Computed properties of MoCo2CuAl4 (R-3m)

MoCo2CuAl4 was modelled from RuCo2CuAl4 (R-3m; itself made from RuCoAl2 by substitution) by replacing Ru by Mo.

How was it computed?
VASP relaxed the cell in r2SCAN, with PBE PAW potentials (Al, Co, Cu, Mo_sv), a 500 eV cutoff, Gaussian smearing of 0.1 eV. A copy was also relaxed with PBEsol (VASP) and the machine-learned potential MACE-MPA-0.

Computing times, on virtual CPUs of a shared Intel Xeon server
Method | k-points | One run
r2SCAN (VASP) | 10×10×10 | not given
PBEsol (VASP) | 10×10×10 | not given
rSCAN (GPAW) | 10×10×10 | 12 min on 8 CPUs
r2SCAN-L (VASP) | 10×10×10 | not given
HSE06 (VASP) | 8×8×8 | not given
MACE-MPA-0 | n/a | under 1 s on 1 CPU
PBEsol+DMFT (w2dynamics) | 10×10×10 | not given
One run is the wall time to compute the 8-atom cell from scratch, at fixed geometry with those k-points, plus any analysis of its bands, orbitals and charges, which differs between methods. HSE06 (VASP) takes its exact exchange from every second k-point along each axis. DMFT's k-points and times are for primitive cells, which can have fewer atoms, and one run covers its bands and all the iterations of its loop.

The properties listed below are for a state with no moment on Co. Optical values are for the mean permittivity over polarisations, from direct transitions, broadened by 0.1 eV or more, and lack excitons, local fields and phonons. They have a k-mesh of their own (14×14×14), which can leave them a few per cent off. Free electrons have Gaussian fillings of 0.2 eV here, and an assumed damping of 0.1 eV. In tests on known metals, the reflectance of orange or red light was typically 5 points off, but up to 30 in coloured ones such as copper and gold.

Where are the atoms?
The crystal is trigonal (R-3m). Its primitive cell in POSCAR format:
MoCo2CuAl4
1.0
2.0763 3.5962 0
-2.0763 3.5962 0
0 -2.3975 6.8088
Al Co Cu Mo
4 2 1 1
Direct
0.3734 0.3734 0.1201
0.6266 0.6266 0.8799
0.8781 0.8781 0.6344
0.1219 0.1219 0.3656
0.2516 0.2516 0.7548
0.7484 0.7484 0.2452
0 0 0
0.5 0.5 0.5

What does the calculation predict?
Property | Method and value
Formation energy (eV/atom) | r2SCAN gives −0.242, PBEsol gives −0.280, MACE-MPA-0 gives −0.299
Volume per atom (Å³) | r2SCAN gives 12.71, PBEsol gives 12.68, MACE-MPA-0 gives 12.76
Reflectance at 589 nm (%) | r2SCAN gives 45.4, PBEsol gives 47.5
Refractive index at 589 nm | r2SCAN gives 2.56, PBEsol gives 2.82

It has no band gap in r2SCAN, and the states at the Fermi level are mainly Co d and Mo d. It has none in HSE06 either. Dynamical mean-field theory (PBEsol+DMFT in w2dynamics; U = 7.3 eV and J = 0.88 eV on Co d; U = 3.2 eV and J = 0.53 eV on Mo d) describes the paramagnet at 600 K. Such results depend on U and J. The paramagnet is a Fermi liquid. It has a mass enhancement of 1.3 and no large unscreened d moment.

What is known of its stability?
At 0 K, MACE-MPA-0 finds it unstable, with imaginary vibration in a supercell of 32 atoms (down to 68i cm⁻¹).